Al2B4N5Sb (P-3m1)

Al2B4N5Sb was derived from Al2B4N5P (P-3m1; itself made from BN by substitution) by replacing P by Sb.

We optimised the atoms and lattice with plane-wave PBE+D3(BJ) in VASP, keeping the symmetry.

Computing times, on virtual CPUs of a shared server
Method | k-points | One run
PBE+D3(BJ) (VASP) | 15×15×2 | 5.2 min on 1 CPU
One run is the wall time to compute the 12-atom cell from scratch, at fixed geometry with those k-points, plus any analysis of its bands, orbitals and charges, which differs between methods.

A machine-learned potential finds that this structure, once disturbed, distorts and gains at least 702 meV per atom. The density of states is a broadened average over interpolated bands, and can be 20% or more from the value at the Fermi level itself.

The crystal is trigonal (P-3m1). Its primitive cell in extended XYZ format, in Å:
12
Lattice="2.5954 0 0 -1.2977 2.2477 0 0 0 25.1582" pbc="T T T"
B 0 1.498 6.316
B 1.298 0.749 9.886
B 0 1.498 15.272
B 1.298 0.749 18.843
N 0 0 18.846
N 0 0 6.312
N 0 0 9.857
N 0 0 12.579
N 0 0 15.301
Al 0 1.498 22.266
Al 1.298 0.749 2.892
Sb 0 0 0

Formation energy (eV/atom): PBE+D3(BJ) gives −0.031
Volume per atom (Å³): PBE+D3(BJ) gives 12.23
Density of states within 0.4 eV of E_F (states/eV per atom): PBE+D3(BJ) gives 0.27

It has no band gap in PBE+D3(BJ), and the states at the Fermi level are mainly N p.